Trigonal AgAu6Sn5 from first principles

AgAu6Sn5 was derived from AgCu6In5 (P3m1; itself made from Cu by substitution) by replacing Cu by Au, then replacing In by Sn.

Method
PBEsol: plane-wave DFT (VASP), gave the structure

Computing times, on virtual CPUs of a shared Intel Xeon server
Method | k-points | One run
PBEsol (VASP) | 13×13×1 | 2.9 min on 2 CPUs
One run is the wall time to compute the 12-atom cell from scratch, at fixed geometry with those k-points, plus any analysis of its bands, orbitals and charges, which differs between methods.

A machine-learned potential finds that this structure, once disturbed, distorts and gains at least 64 meV per atom. The density of states is a broadened average over interpolated bands, and can be 20% or more from the value at the Fermi level itself.

Structure
The crystal is trigonal (P3m1). Its primitive cell in extended XYZ format, in Å:
12
Lattice="3.342 0 0 -1.671 2.8942 0 0 0 26.1327" pbc="T T T"
Au 0 1.93 0.582
Au 0 1.93 10.29
Au 1.671 0.965 12.308
Au 1.671 0.965 16.483
Au 0 1.93 18.496
Au 1.671 0.965 24.711
Ag 0 1.93 22.719
Sn 1.671 0.965 2.649
Sn 0 1.93 5.421
Sn 1.671 0.965 8.21
Sn 0 1.93 14.39
Sn 1.671 0.965 20.538

Properties
Method | Formation energy (eV/atom) | Volume per atom (Å³) | Density of states within 0.4 eV of E_F (states/eV per atom)
PBEsol | 0.041 | 21.06 | 0.40

It has no band gap in PBEsol. The machine-learned potential PET-MAD-S 1.6 has no result, as it relaxes the parent to another structure.

Stability
In PBEsol it is unstable against its elements.